Relaxed structures: MgZnO2

In MgZnO2, one Mg atom in 8 (site 1 of 2) was replaced by Y or La. All runs used one cell of 32 atoms, in which the atoms and the lattice relaxed.

Y substituting for Mg (site 1 of 2) in MgZnO2 (R3m), 1 in 8, relaxed in PBEsol (VASP):
{"group": "R3m", "cell": {"a": 6.56, "c": 31.714}, "sites": [["Mg", "3a", 0, 0, 0.5019], ["Mg", "9b", 0.1676, 0.3353, 0.0841], ["Mg", "9b", 0.1682, 0.3364, 0.837], ["O", "3a", 0, 0, 0.1874], ["O", "3a", 0, 0, 0.4382], ["O", "3a", 0, 0, 0.6812], ["O", "3a", 0, 0, 0.937], ["O", "9b", 0, 0.5, 0.6886], ["O", "9b", 0.0007, 0.5003, 0.9357], ["O", "9b", 0.1669, 0.3338, 0.5197], ["O", "9b", 0.1733, 0.3467, 0.7729], ["Y", "3a", 0, 0, 0.7477], ["Zn", "3a", 0, 0, 0.2501], ["Zn", "3a", 0, 0, 0.9996], ["Zn", "9b", 0.0117, 0.5059, 0.9975], ["Zn", "9b", 0.1671, 0.3343, 0.5834]]}

La substituting for Mg (site 1 of 2) in MgZnO2 (R3m), 1 in 8, relaxed in PBEsol (VASP):
{"group": "R3m", "cell": {"a": 6.581, "c": 31.902}, "sites": [["La", "3a", 0, 0, 0.7454], ["Mg", "3a", 0, 0, 0.5022], ["Mg", "9b", 0.1672, 0.3344, 0.0849], ["Mg", "9b", 0.1689, 0.3378, 0.8375], ["O", "3a", 0, 0, 0.1882], ["O", "3a", 0, 0, 0.4386], ["O", "3a", 0, 0, 0.6755], ["O", "3a", 0, 0, 0.9376], ["O", "9b", 0.0019, 0.501, 0.935], ["O", "9b", 0.167, 0.334, 0.5201], ["O", "9b", 0.1671, 0.3341, 0.0225], ["O", "9b", 0.1789, 0.3578, 0.7744], ["Zn", "3a", 0, 0, 0.0001], ["Zn", "3a", 0, 0, 0.2498], ["Zn", "9b", 0.0156, 0.5078, 0.9964], ["Zn", "9b", 0.1674, 0.3347, 0.5834]]}
